Relaxed structures: SnGe2Si3N8

In SnGe2Si3N8, one Si atom in 6 (site 1 of 3) was replaced by Al, Hf or Bi. All runs used one cell of 28 atoms, in which the atoms and the lattice relaxed.

SnGe2Si3N8 (Pm), relaxed in r2SCAN:
{"group": "Pm", "cell": {"a": 7.802, "b": 3.043, "c": 7.935, "beta": 118.04}, "sites": [["Ge", "1a", 0.2449, 0, 0.4288], ["Ge", "1b", 0.8361, 0.5, 0.2252], ["N", "1a", 0.2715, 0, 0.9973], ["N", "1a", 0.3388, 0, 0.6874], ["N", "1a", 0.7054, 0, 0.6744], ["N", "1a", 0.9799, 0, 0.2834], ["N", "1b", 0.0236, 0.5, 0.683], ["N", "1b", 0.3297, 0.5, 0.3727], ["N", "1b", 0.6576, 0.5, 0.9608], ["N", "1b", 0.688, 0.5, 0.3489], ["Si", "1a", 0.1585, 0, 0.756], ["Si", "1a", 0.592, 0, 0.8237], ["Si", "1b", 0.7703, 0.5, 0.5954], ["Sn", "1b", 0.4038, 0.5, 0.1629]]}

Al substituting for Si (site 1 of 3) in SnGe2Si3N8 (Pm), 1 in 6, spin-polarized, relaxed in r2SCAN:
28
Lattice="0 0 -6.1163 -3.6998 6.9581 0 7.9835 -0.026 3.0581" pbc="T T T"
N 1.769 2.248 -4.591
Sn -0.168 2.79 -4.584
N 0.234 4.767 -4.598
Ge -1.297 5.806 -4.591
Si 5.465 1.052 -3.058
Ge 2.516 1.664 -3.058
N -0.93 1.886 -3.058
N 6.919 1.94 -3.058
N 4.235 2.328 -3.058
Si 4.37 4.1 -3.058
N 2.752 4.832 -3.058
N -1.353 6.79 -3.058
N 5.36 0.109 -1.616
N 1.769 2.248 -1.525
Sn -0.168 2.79 -1.532
N 5.201 4.593 -1.535
N 0.234 4.767 -1.518
Si 1.899 5.369 -1.55
Ge -1.297 5.806 -1.526
Al 5.465 1.041 0
Ge 2.533 1.691 0
N 4.204 2.427 0
Si 4.345 4.168 0
N 2.741 4.933 0
N -1.303 6.808 0
N 5.201 4.593 1.535
Si 1.899 5.369 1.55
N 5.36 0.109 1.616

Al substituting for Si (site 1 of 3) in SnGe2Si3N8 (Pm), 1 in 6, spin-polarized, relaxed in PBE:
28
Lattice="0 0 -6.1746 -3.7289 7.0066 0 8.0535 -0.0224 3.0873" pbc="T T T"
N 1.784 2.288 -4.634
Sn -0.18 2.807 -4.626
N 0.238 4.8 -4.641
Ge -1.306 5.853 -4.635
Si 5.512 1.056 -3.087
Ge 2.539 1.691 -3.087
N -0.928 1.871 -3.087
N 6.989 1.934 -3.087
N 4.281 2.346 -3.087
Si 4.413 4.128 -3.087
N 2.78 4.864 -3.087
N -1.369 6.847 -3.087
N 5.411 0.107 -1.631
N 5.246 4.629 -1.55
Si 1.916 5.399 -1.564
N 1.784 2.288 -1.54
Sn -0.18 2.807 -1.549
N 0.238 4.8 -1.534
Ge -1.306 5.853 -1.539
Al 5.505 1.053 0
Ge 2.563 1.724 0
N 4.25 2.449 0
Si 4.386 4.192 0
N 2.768 4.968 0
N -1.31 6.869 0
N 5.411 0.107 1.631
N 5.246 4.629 1.55
Si 1.916 5.399 1.564

Hf substituting for Si (site 1 of 3) in SnGe2Si3N8 (Pm), 1 in 6, relaxed in r2SCAN:
28
Lattice="0 0 -6.2227 -3.8646 7.111 0 8.0044 -0.2043 3.1113" pbc="T T T"
Sn -0.234 2.859 -4.661
N 0.195 4.804 -4.678
Ge -1.314 5.867 -4.673
N 1.563 1.984 -4.639
Si 5.449 0.974 -3.111
Ge 2.453 1.553 -3.111
N 4.174 2.219 -3.111
Si 4.324 4.01 -3.111
N 2.69 4.742 -3.111
N -1.37 6.825 -3.111
N 5.476 -0.062 -1.756
N 1.563 1.984 -1.584
Sn -0.234 2.859 -1.562
N 5.129 4.571 -1.579
Si 1.845 5.356 -1.612
N 0.195 4.804 -1.545
Ge -1.314 5.867 -1.55
Hf 5.188 0.894 0
Ge 2.358 1.66 0
N 6.772 2.049 0
N 3.953 2.51 0
Si 4.256 4.192 0
N 2.669 5.014 0
N -1.096 6.924 0
N 5.129 4.571 1.579
Si 1.845 5.356 1.612
N 5.476 -0.062 1.756
N 6.827 1.961 3.111

Hf substituting for Si (site 1 of 3) in SnGe2Si3N8 (Pm), 1 in 6, relaxed in PBE:
28
Lattice="0 0 -6.2785 -3.894 7.1664 0 8.076 -0.2001 3.1393" pbc="T T T"
N 1.583 2.024 -4.681
Sn -0.243 2.88 -4.702
N 0.198 4.842 -4.718
Ge -1.324 5.921 -4.715
Si 5.496 0.977 -3.139
Ge 2.479 1.581 -3.139
N 6.901 1.952 -3.139
N 4.223 2.242 -3.139
Si 4.367 4.048 -3.139
N 2.719 4.785 -3.139
N -1.392 6.889 -3.139
N 5.517 -0.064 -1.77
N 1.583 2.024 -1.597
Sn -0.243 2.88 -1.576
N 5.175 4.612 -1.593
N 0.198 4.842 -1.561
Si 1.863 5.395 -1.628
Ge -1.324 5.921 -1.564
Hf 5.234 0.897 0
Ge 2.384 1.692 0
N 6.846 2.038 0
N 4.007 2.534 0
Si 4.296 4.231 0
N 2.695 5.056 0
N -1.092 6.989 0
N 5.175 4.612 1.593
Si 1.863 5.395 1.628
N 5.517 -0.064 1.77

Bi substituting for Si (site 1 of 3) in SnGe2Si3N8 (Pm), 1 in 6, spin-polarized, relaxed in r2SCAN:
28
Lattice="0 0 -6.2464 -3.9074 7.2086 0 7.9911 -0.2613 3.1232" pbc="T T T"
Sn -0.216 2.956 -4.668
N 0.204 4.913 -4.717
Ge -1.378 5.888 -4.69
N 1.448 1.851 -4.636
Si 5.521 0.998 -3.123
Ge 2.408 1.472 -3.123
N 4.137 2.144 -3.123
N -1.378 2.687 -3.123
Si 4.289 3.963 -3.123
N 2.648 4.69 -3.123
N -1.384 6.848 -3.123
N 5.747 -0.103 -1.846
N 1.448 1.851 -1.61
Sn -0.216 2.956 -1.578
N 5.058 4.547 -1.583
Si 1.867 5.398 -1.623
Ge -1.378 5.888 -1.556
N 0.204 4.913 -1.53
Bi 5.19 0.886 0
Ge 2.232 1.557 0
N -1.264 2.453 0
N 3.761 2.523 0
Si 4.211 4.173 0
N 2.653 5.036 0
N -1.31 6.932 0
N 5.058 4.547 1.583
Si 1.867 5.398 1.623
N 5.747 -0.103 1.846

Bi substituting for Si (site 1 of 3) in SnGe2Si3N8 (Pm), 1 in 6, spin-polarized, relaxed in PBE:
28
Lattice="0 0 -6.2998 -3.9494 7.2773 0 8.0644 -0.2707 3.1499" pbc="T T T"
N 0.211 4.949 -4.761
N 1.439 1.833 -4.675
Sn -0.221 2.977 -4.707
Ge -1.385 5.938 -4.73
Si 5.564 0.998 -3.15
Ge 2.427 1.481 -3.15
N 4.175 2.164 -3.15
N -1.414 2.757 -3.15
Si 4.327 4 -3.15
N 2.672 4.734 -3.15
N -1.385 6.908 -3.15
N 5.794 -0.109 -1.86
N 1.439 1.833 -1.625
Sn -0.221 2.977 -1.593
N 5.095 4.592 -1.599
Si 1.882 5.447 -1.636
Ge -1.385 5.938 -1.57
N 0.211 4.949 -1.539
Bi 5.232 0.898 0
Ge 2.246 1.569 0
N -1.287 2.479 0
N 3.786 2.552 0
Si 4.247 4.213 0
N 2.679 5.088 0
N -1.287 7 0
N 5.095 4.592 1.599
Si 1.882 5.447 1.636
N 5.794 -0.109 1.86
